Computed properties of Au5AgZn (P4/mmm)

Au5AgZn was modelled from Au5AgGa (P4/mmm) by replacing Ga by Zn.

r2SCAN: meta-GGA DFT (our DFT code), gave the structure
PBEsol: plane-wave DFT (our DFT code), relaxed for itself
PET-OMAD-S: machine-learned potential, relaxed for itself

Computing times, on virtual CPUs of a shared AMD EPYC server
Method | k-points | One run
r2SCAN (our DFT code) | 9×9×5 | 52 s on 1 CPU
PBEsol (our DFT code) | 9×9×5 | 32 s on 1 CPU
TM (VASP) | 9×9×5 | not given
r2SCAN+rVV10 (VASP) | 9×9×5 | not given
HSE06 (our DFT code) | 7×7×4 | 67 s on 4 CPUs
HISS+SOC (our DFT code) | 7×7×4 | 1.8 min on 16 CPUs
PET-OMAD-S | n/a | under 1 s on 1 CPU
One run is the wall time to compute the 7-atom cell from scratch, at fixed geometry with those k-points, plus any analysis of its bands, orbitals and charges, which differs between methods.

The resistivity is only the part that phonons cause in a perfect, ordered crystal, by the Boltzmann equation with harmonic phonons and no thermal expansion. In tests, half of 74 compounds measured 1.1 to 2 times r2SCAN's value, or 1.2 to 2.1 times PBEsol's, in part from their defects. A quarter measured more, carbides often several times as much, and a few about a third less than was computed. Spin-orbit coupling is left out, and can matter with Au: in tests with Ta, W, Re, Ir and Pt, leaving it out put the resistivity 4 to 36% low. The mean over directions is the inverse of the mean conductivity, and is near a polycrystal's value.

data_Au5AgZn
_symmetry_space_group_name_H-M 'P4/mmm'
_symmetry_Int_Tables_number 123
_cell_length_a 4.078
_cell_length_b 4.078
_cell_length_c 7.494
_cell_angle_alpha 90
_cell_angle_beta 90
_cell_angle_gamma 90
loop_
_atom_site_label
_atom_site_fract_x
_atom_site_fract_y
_atom_site_fract_z
Zn1 0.5 0.5 0.5
Ag1 0 0 0
Au1 0.5 0.5 0
Au2 0 0.5 0.2815

Property | r2SCAN | PBEsol | PET-OMAD-S
Formation energy (eV/atom) | −0.081 | −0.054 | −0.057
Volume per atom (Å³) | 17.80 | 17.30 | 17.23
Resistivity from phonons at 300 K (mean over directions), in μΩ cm | 7.15 | 6.29 | n/a
Bulk modulus (GPa) | n/a | 139 | 136

It has no band gap in r2SCAN, and the states at the Fermi level are mainly Au s and Au d. It has none in HSE06 or HISS+SOC either.

At 0 K, r2SCAN finds no imaginary vibration in a supercell of 126 atoms.